Crystal record: PdPt3S4 (C2/m)

PdPt3S4 was modelled from PdTe (P63/mmc) by replacing 75% of the Pd by Pt in an ordered pattern, then replacing Te by S.

The geometry is from PBEsol (420 eV cutoff) under symmetry constraints. Values from the machine-learned potential PET-MAD-S 1.6 and r2SCAN follow a separate relaxation.

Computing times, on virtual CPUs of a shared AMD EPYC server
Method | k-points | One run
PBEsol | 9×9×9 | 2 min on 1 CPU
r2SCAN | 9×9×9 | 1.8 min on 1 CPU
HSE06 | 7×7×7 | 58 s on 6 CPUs
PET-MAD-S 1.6 | n/a | under 1 s on 1 CPU
One run is the wall time to compute the 8-atom cell from scratch, at fixed geometry with those k-points, plus any analysis of its bands, orbitals and charges, which differs between methods.

The cell's proportions changed by 57% as it relaxed. A machine-learned potential finds that this structure, once disturbed, distorts and gains at least 169 meV per atom. The formation energy's elemental references include the S8 molecule. The density of states is a broadened average over interpolated bands, and can be 20% or more from the value at the Fermi level itself.

Property | Method and value
Formation energy (eV/atom) | PBEsol gives −0.178, PET-MAD-S 1.6 gives −0.249, r2SCAN gives −0.202
Volume per atom (Å³) | PBEsol gives 16.61, PET-MAD-S 1.6 gives 17.03, r2SCAN gives 17.03
Density of states at E_F (states/eV per atom) | PBEsol gives 0.47, r2SCAN gives 0.47
Highest phonon at Γ (cm⁻¹) | PBEsol gives 376, PET-MAD-S 1.6 gives 372, r2SCAN gives 367

It has no band gap in PBEsol, and the states at the Fermi level are mainly Pt d and S p. It has none in HSE06 either.

At 0 K, PBEsol finds it unstable against strain.

The crystal is monoclinic (C2/m). Its primitive cell in JSON:
{"lattice_angstrom": [[3.4088, 0.0, 0.0], [-1.7044, 4.3199, 6.9374], [-1.7044, -2.1705, 5.5392]], "species": ["Pt", "Pt", "Pt", "Pd", "S", "S", "S", "S"], "fractional": [[0.0, 0.0, 0.0], [0.2514, 0.2525, 0.2504], [0.7486, 0.7475, 0.7496], [0.5, 0.5, 0.5], [0.1412, 0.5194, 0.763], [0.6385, 0.016, 0.2611], [0.8588, 0.4806, 0.237], [0.3615, 0.984, 0.7389]]}